Co5Al2Ga4 (Imm2)

This crystal was modelled from Co5Ga6 (Immm) by replacing 33.3% of the Ga by Al in an ordered pattern.

Method
The geometry is from r2SCAN (VASP, 450 eV cutoff) under symmetry constraints. Values from PBEsol (VASP) and the machine-learned potential MACE-MPA-0 follow a separate relaxation.

Computing times, on virtual CPUs of a shared Intel Xeon server
Method | k-points | One run
r2SCAN (VASP) | 8×8×8 | not given
r2SCAN (GPAW) | 8×8×8 | 8.6 min on 8 CPUs
PBEsol (VASP) | 8×8×8 | not given
OFR2 (VASP) | 8×8×8 | not given
MACE-MPA-0 | n/a | under 1 s on 1 CPU
One run is the wall time to compute the 11-atom cell from scratch, at fixed geometry with those k-points, plus any analysis of its bands, orbitals and charges, which differs between methods.

The properties listed below are for a state with no moment on Co. The density of states is a broadened average over interpolated bands, and can be 20% or more from the value at the Fermi level itself.

Structure
data_Co5Al2Ga4
_symmetry_space_group_name_H-M 'Imm2'
_symmetry_Int_Tables_number 44
_cell_length_a 4.009
_cell_length_b 12.004
_cell_length_c 5.567
_cell_angle_alpha 90
_cell_angle_beta 90
_cell_angle_gamma 90
loop_
_atom_site_label
_atom_site_fract_x
_atom_site_fract_y
_atom_site_fract_z
Co1 0 0 0.0021
Co2 0 0.3265 0.9982
Co3 0 0.3388 0.4998
Ga1 0.5 0 0.2689
Ga2 0 0.5 0.2334
Al1 0 0.1618 0.7421
Ga3 0 0.1648 0.2577

Properties
Property | Method and value
Formation energy (eV/atom) | r2SCAN gives −0.315, PBEsol gives −0.424, MACE-MPA-0 gives −0.383
Volume per atom (Å³) | r2SCAN gives 12.18, PBEsol gives 12.14, MACE-MPA-0 gives 12.61
Bulk modulus (GPa) | MACE-MPA-0 gives 158
Density of states within 0.4 eV of E_F (states/eV per atom) | r2SCAN gives 0.44, PBEsol gives 0.51

It has no band gap in r2SCAN, and the states at the Fermi level are mainly Co d.

Stability
At 0 K, MACE-MPA-0 finds no imaginary vibration in a supercell of 22 atoms. Its r2SCAN energy of mixing from Co5Ga6 and Co5Al6 in the Immm structure is −9 meV/atom.